Relaxed structures: BaMg2AgIn

The amount of Zn in BaMg2AgIn was varied, by putting it in place of one Ag atom in cells of 45 and 25 atoms. In each cell the atoms and the lattice relaxed.

BaMg2AgIn (I4mm), relaxed in r2SCAN+D3(BJ):
{"group": "I4mm", "cell": {"a": 4.683, "c": 12.661}, "sites": [["Ag", "2a", 0, 0, 0.3853], ["Ba", "2a", 0, 0, 0.9997], ["In", "2a", 0, 0, 0.6126], ["Mg", "4b", 0, 0.5, 0.2558]]}

BaMg2AgIn (I4mm), relaxed in HSE06:
{"group": "I4mm", "cell": {"a": 4.741, "c": 12.834}, "sites": [["Ag", "2a", 0, 0, 0.3858], ["Ba", "2a", 0, 0, 0.0004], ["In", "2a", 0, 0, 0.6121], ["Mg", "4b", 0, 0.5, 0.2554]]}

Zn substituting for Ag in BaMg2AgIn (I4mm), 11.1% Zn, relaxed in r2SCAN:
{"group": "I4mm", "cell": {"a": 14.649, "c": 11.9}, "sites": [["Ag", "8c", 0.1667, 0.1667, 0.8792], ["Ag", "8d", 0, 0.3333, 0.3798], ["Ba", "2a", 0, 0, 0.0021], ["Ba", "8c", 0.1671, 0.1671, 0.5047], ["Ba", "8d", 0, 0.3324, 0.0051], ["In", "2a", 0, 0, 0.6132], ["In", "8c", 0.1658, 0.1658, 0.1165], ["In", "8d", 0, 0.3336, 0.616], ["Mg", "4b", 0, 0.5, 0.2541], ["Mg", "8d", 0, 0.165, 0.2566], ["Mg", "8d", 0, 0.1665, 0.7526], ["Mg", "16e", 0.1662, 0.3332, 0.2539], ["Zn", "2a", 0, 0, 0.3864]]}

Zn substituting for Ag in BaMg2AgIn (I4mm), 11.1% Zn, relaxed in PBEsol (doubtful: it relaxed to a cell whose proportions differ from the given one's by over 8%):
{"group": "I4mm", "cell": {"a": 13.965, "c": 12.633}, "sites": [["Ag", "8c", 0.1662, 0.1662, 0.1147], ["Ag", "8d", 0, 0.3338, 0.614], ["Ba", "2a", 0, 0, 0.0025], ["Ba", "8c", 0.1679, 0.1679, 0.5006], ["Ba", "8d", 0, 0.3327, 0.0011], ["In", "2a", 0, 0, 0.3933], ["In", "8c", 0.1649, 0.1649, 0.8892], ["In", "8d", 0, 0.3337, 0.3901], ["Mg", "4b", 0, 0.5, 0.2431], ["Mg", "8d", 0, 0.1656, 0.7398], ["Mg", "8d", 0, 0.1663, 0.2448], ["Mg", "16e", 0.1664, 0.3331, 0.7435], ["Zn", "2a", 0, 0, 0.6099]]}

Zn substituting for Ag in BaMg2AgIn (I4mm), 11.1% Zn, relaxed in r2SCAN+D3(BJ):
{"group": "I4mm", "cell": {"a": 14.523, "c": 11.838}, "sites": [["Ag", "8c", 0.1666, 0.1666, 0.8794], ["Ag", "8d", 0, 0.3334, 0.3799], ["Ba", "2a", 0, 0, 0.002], ["Ba", "8c", 0.1672, 0.1672, 0.5044], ["Ba", "8d", 0, 0.3324, 0.0048], ["In", "2a", 0, 0, 0.6123], ["In", "8c", 0.1657, 0.1657, 0.1164], ["In", "8d", 0, 0.3334, 0.6158], ["Mg", "4b", 0, 0.5, 0.2542], ["Mg", "8d", 0, 0.1649, 0.257], ["Mg", "8d", 0, 0.1663, 0.7527], ["Mg", "16e", 0.1663, 0.3332, 0.254], ["Zn", "2a", 0, 0, 0.3859]]}

Zn substituting for Ag in BaMg2AgIn (I4mm), 11.1% Zn, relaxed in HSE06:
{"group": "I4mm", "cell": {"a": 14.852, "c": 11.755}, "sites": [["Ag", "8c", 0.1671, 0.1671, 0.8777], ["Ag", "8d", 0, 0.3329, 0.3786], ["Ba", "2a", 0, 0, 0.0037], ["Ba", "8c", 0.1668, 0.1668, 0.5077], ["Ba", "8d", 0, 0.3329, 0.0079], ["In", "2a", 0, 0, 0.6174], ["In", "8c", 0.1659, 0.1659, 0.117], ["In", "8d", 0, 0.3335, 0.6171], ["Mg", "4b", 0, 0.5, 0.2528], ["Mg", "8d", 0, 0.1651, 0.2548], ["Mg", "8d", 0, 0.1672, 0.7517], ["Mg", "16e", 0.1659, 0.3331, 0.2523], ["Zn", "2a", 0, 0, 0.3873]]}

Zn substituting for Ag in BaMg2AgIn (I4mm), 20% Zn, relaxed in r2SCAN:
{"group": "I4", "cell": {"a": 10.865, "c": 12.014}, "sites": [["Ag", "8c", 0.1001, 0.2999, 0.2799], ["Ba", "2a", 0, 0, 0.4014], ["Ba", "8c", 0.1013, 0.3015, 0.9045], ["In", "2a", 0, 0, 0.0118], ["In", "8c", 0.0994, 0.2983, 0.516], ["Mg", "4b", 0, 0.5, 0.1535], ["Mg", "8c", 0.0987, 0.8027, 0.657], ["Mg", "8c", 0.1002, 0.8003, 0.1523], ["Zn", "2a", 0, 0, 0.7868]]}

Zn substituting for Ag in BaMg2AgIn (I4mm), 20% Zn, relaxed in PBEsol:
{"group": "I4", "cell": {"a": 10.69, "c": 11.98}, "sites": [["Ag", "8c", 0.0999, 0.2998, 0.2808], ["Ba", "2a", 0, 0, 0.4012], ["Ba", "8c", 0.101, 0.3018, 0.904], ["In", "2a", 0, 0, 0.009], ["In", "8c", 0.0997, 0.2981, 0.5128], ["Mg", "4b", 0, 0.5, 0.155], ["Mg", "8c", 0.099, 0.802, 0.6584], ["Mg", "8c", 0.1003, 0.8004, 0.1538], ["Zn", "2a", 0, 0, 0.7866]]}

Zn substituting for Ag in BaMg2AgIn (I4mm), 20% Zn, relaxed in r2SCAN+D3(BJ):
{"group": "I4", "cell": {"a": 10.77, "c": 11.954}, "sites": [["Ag", "8c", 0.1001, 0.2999, 0.2802], ["Ba", "2a", 0, 0, 0.4013], ["Ba", "8c", 0.1013, 0.3015, 0.9042], ["In", "2a", 0, 0, 0.0111], ["In", "8c", 0.0994, 0.2983, 0.5158], ["Mg", "4b", 0, 0.5, 0.1536], ["Mg", "8c", 0.0987, 0.8027, 0.6573], ["Mg", "8c", 0.1001, 0.8006, 0.1523], ["Zn", "2a", 0, 0, 0.7868]]}

Zn substituting for Ag in BaMg2AgIn (I4mm), 20% Zn, relaxed in HSE06:
{"group": "I4", "cell": {"a": 11.132, "c": 11.611}, "sites": [["Ag", "8c", 0.1022, 0.3017, 0.2742], ["Ba", "2a", 0, 0, 0.3991], ["Ba", "8c", 0.0999, 0.2993, 0.9104], ["In", "2a", 0, 0, 0.0238], ["In", "8c", 0.0972, 0.2978, 0.5154], ["Mg", "4b", 0, 0.5, 0.1515], ["Mg", "8c", 0.0984, 0.8057, 0.6549], ["Mg", "8c", 0.1018, 0.7953, 0.1523], ["Zn", "2a", 0, 0, 0.791]]}
